Tetragonal Rh4Co2In2BC from first principles

This crystal was derived from Rh2NiInB (P4/mmm) by replacing 50% of the B by C in an ordered pattern, then replacing Ni by Co.

Structure relaxed by r2SCAN in our DFT code. Also run on that structure: the hybrid HSE06 (our DFT code) and PBEsol+SOC (VASP). Relaxed separately: PBEsol (our DFT code).

Computing times, on virtual CPUs of a shared AMD EPYC server
Method | k-points | One run
r2SCAN (our DFT code) | 7×7×7 | 1.8 min on 1 CPU
r2SCAN (VASP) | 7×7×7 | not given
PBEsol (our DFT code) | 7×7×7 | 64 s on 1 CPU
PBEsol+SOC (VASP) | 7×7×7 | not given
rMGGAC (VASP) | 7×7×7 | not given
SCAN (VASP) | 7×7×7 | not given
HSE06 (our DFT code) | 7×7×7 | 63 s on 16 CPUs
One run is the wall time to compute the 10-atom cell from scratch, at fixed geometry with those k-points, plus any analysis of its bands, orbitals and charges, which differs between methods.

r2SCAN tends to overstate a metal's moments. The formation energy's elemental references include diamond-cubic C. HSE06 tends to make a metal's bands too wide and its moments too large, so a GGA is often nearer to measurement. The density of states is a broadened average over interpolated bands, and can be 20% or more from the value at the Fermi level itself. The spins were started parallel, and another order may lie lower.

Formation energy (eV/atom): r2SCAN gives −0.213, PBEsol gives −0.221
Spin moment per atom (μB): r2SCAN gives 0.25, HSE06 gives 0.33, PBEsol gives 0.09, PBEsol+SOC gives 0.10
Volume per atom (Å³): r2SCAN gives 13.10, PBEsol gives 12.73
Bulk modulus (GPa): PBEsol gives 224
Density of states at E_F (states/eV per atom): r2SCAN gives 0.48, HSE06 gives 0.28, PBEsol gives 0.59, PBEsol+SOC gives 0.59
Shear modulus (GPa): PBEsol gives 98
Debye temperature from elasticity (K): PBEsol gives 441
Highest phonon at Γ (cm⁻¹): PBEsol gives 717

It has no band gap in r2SCAN, and the states at the Fermi level are mainly Rh d and Co d. It has none in HSE06 either.

At 0 K, PBEsol finds no imaginary vibration at the zone centre.

The crystal is tetragonal, I4/mmm (No. 139), with a = 5.795 Å, c = 7.800 Å. Its sites are C 2b (0, 0, 1/2); B 2a (0, 0, 0); Co 4e (0, 0, 0.257); Rh 8h (0.251, 0.251, 0); In 4d (0, 1/2, 1/4).